Crystal record: TiCuAg (P63/mmc)

This crystal was derived from TiCu2 (P6/mmm) by replacing 50% of the Cu by Ag in an ordered pattern.

How was it computed?
r2SCAN: meta-GGA DFT (our DFT code), gave the structure
HSE06: hybrid DFT (our DFT code), relaxed for itself
PBEsol: plane-wave DFT (our DFT code), relaxed for itself
PET-OMAD-S: machine-learned potential, relaxed for itself

Computing times, on virtual CPUs of a shared AMD EPYC server
Method | k-points | One run
r2SCAN (our DFT code) | 10×10×7 | 39 s on 1 CPU
r2SCAN (VASP) | 10×10×7 | not given
PBEsol (our DFT code) | 10×10×7 | 30 s on 1 CPU
MS1 (VASP) | 10×10×7 | not given
SCAN (VASP) | 10×10×7 | not given
HSE06 (our DFT code) | 8×8×6 | 52 s on 6 CPUs
HISS (our DFT code) | 8×8×6 | 38 s on 6 CPUs
PET-OMAD-S | n/a | under 1 s on 1 CPU
One run is the wall time to compute the 6-atom cell from scratch, at fixed geometry with those k-points, plus any analysis of its bands, orbitals and charges, which differs between methods.

HSE06 tends to make a metal's bands too wide and its moments too large, so a GGA is often nearer to measurement. The density of states is a broadened average over interpolated bands, and can be 20% or more from the value at the Fermi level itself.

What does the calculation predict?
Property | r2SCAN | HSE06 | PBEsol | PET-OMAD-S
Formation energy (eV/atom) | 0.032 | 0.090 | −0.023 | −0.021
Volume per atom (Å³) | 14.89 | 15.12 | 14.56 | 14.57
Bulk modulus (GPa) | n/a | 124 | 142 | 129
Density of states within 0.4 eV of E_F (states/eV per atom) | 0.71 | 0.60 | 0.74 | n/a
Shear modulus (GPa) | n/a | 45 | 53 | 45
Debye temperature from elasticity (K) | n/a | 320 | 344 | 318

It has no band gap in r2SCAN, and the states at the Fermi level are mainly Ti d. It has none in HSE06 or HISS either. The force field EAM disagrees on the shear modulus, giving 27 GPa.

What is known of its stability?
At 0 K, r2SCAN finds no imaginary vibration at the zone centre. In r2SCAN it is unstable against its elements.

Where are the atoms?
The crystal is hexagonal, P63/mmc (No. 194), with a = 4.447 Å, c = 5.217 Å. Its sites are Ti 2a (0, 0, 0); Ag 2c (1/3, 2/3, 1/4); Cu 2d (2/3, 1/3, 1/4).